Relaxed structures: Al4PAs2Sb

In Al4PAs2Sb, every Al atom was replaced by Ga or In. Each began in the structure of Al4PAs2Sb, and the atoms and the lattice relaxed within its symmetry.

Al4PAs2Sb (I-42m), relaxed in r2SCAN+SOC (our DFT code):
{"group": "I-42m", "cell": {"a": 5.755, "c": 11.463}, "sites": [["Al", "8i", 0.2317, 0.2317, 0.8725], ["As", "4d", 0, 0.5, 0.25], ["P", "2a", 0, 0, 0], ["Sb", "2b", 0, 0, 0.5]]}

Al4PAs2Sb (I-42m), relaxed in WC (SIESTA):
{"group": "I-42m", "cell": {"a": 5.783, "c": 11.524}, "sites": [["Al", "8i", 0.2314, 0.2314, 0.8727], ["As", "4d", 0, 0.5, 0.25], ["P", "2a", 0, 0, 0], ["Sb", "2b", 0, 0, 0.5]]}

Ga4PAs2Sb (I-42m), relaxed in r2SCAN (our DFT code):
{"group": "I-42m", "cell": {"a": 5.734, "c": 11.417}, "sites": [["As", "4d", 0, 0.5, 0.25], ["Ga", "8i", 0.2319, 0.2319, 0.8731], ["P", "2a", 0, 0, 0], ["Sb", "2b", 0, 0, 0.5]]}

Ga4PAs2Sb (I-42m), relaxed in WC (SIESTA):
{"group": "I-42m", "cell": {"a": 5.767, "c": 11.488}, "sites": [["As", "4d", 0, 0.5, 0.25], ["Ga", "8i", 0.2319, 0.2319, 0.8733], ["P", "2a", 0, 0, 0], ["Sb", "2b", 0, 0, 0.5]]}

In4PAs2Sb (I-42m), relaxed in r2SCAN (our DFT code):
{"group": "I-42m", "cell": {"a": 6.175, "c": 12.298}, "sites": [["As", "4d", 0, 0.5, 0.25], ["In", "8i", 0.2336, 0.2336, 0.8729], ["P", "2a", 0, 0, 0], ["Sb", "2b", 0, 0, 0.5]]}

In4PAs2Sb (I-42m), relaxed in r2SCAN+SOC (our DFT code):
{"group": "I-42m", "cell": {"a": 6.173, "c": 12.295}, "sites": [["As", "4d", 0, 0.5, 0.25], ["In", "8i", 0.2337, 0.2337, 0.8729], ["P", "2a", 0, 0, 0], ["Sb", "2b", 0, 0, 0.5]]}

In4PAs2Sb (I-42m), relaxed in WC (SIESTA):
{"group": "I-42m", "cell": {"a": 6.188, "c": 12.321}, "sites": [["As", "4d", 0, 0.5, 0.25], ["In", "8i", 0.2338, 0.2338, 0.8731], ["P", "2a", 0, 0, 0], ["Sb", "2b", 0, 0, 0.5]]}

Ga4PAs2Sb (I-42m), held on the lattice of Al4PAs2Sb, relaxed in r2SCAN (our DFT code):
{"group": "I-42m", "cell": {"a": 5.755, "c": 11.464}, "sites": [["As", "4d", 0, 0.5, 0.25], ["Ga", "8i", 0.232, 0.232, 0.8731], ["P", "2a", 0, 0, 0], ["Sb", "2b", 0, 0, 0.5]]}

Ga4PAs2Sb (I-42m), held on the lattice of Al4PAs2Sb, relaxed in PBEsol (our DFT code):
{"group": "I-42m", "cell": {"a": 5.747, "c": 11.441}, "sites": [["As", "4d", 0, 0.5, 0.25], ["Ga", "8i", 0.2317, 0.2317, 0.8731], ["P", "2a", 0, 0, 0], ["Sb", "2b", 0, 0, 0.5]]}

Ga4PAs2Sb (I-42m), held on the lattice of Al4PAs2Sb, relaxed in WC (SIESTA):
{"group": "I-42m", "cell": {"a": 5.783, "c": 11.524}, "sites": [["As", "4d", 0, 0.5, 0.25], ["Ga", "8i", 0.232, 0.232, 0.8733], ["P", "2a", 0, 0, 0], ["Sb", "2b", 0, 0, 0.5]]}
